Relaxed structures: NiGa

In NiGa, every Ga atom was replaced by Mg or Zr. Each began in the structure of NiGa, and the atoms and the lattice relaxed within its symmetry.

NiMg (Pm-3m), relaxed in PBEsol (VASP):
{"group": "Pm-3m", "cell": {"a": 3.011}, "sites": [["Mg", "1b", 0.5, 0.5, 0.5], ["Ni", "1a", 0, 0, 0]]}

NiMg (Pm-3m), relaxed in PBE (CP2K):
{"group": "Pm-3m", "cell": {"a": 3.073}, "sites": [["Mg", "1b", 0.5, 0.5, 0.5], ["Ni", "1a", 0, 0, 0]]}
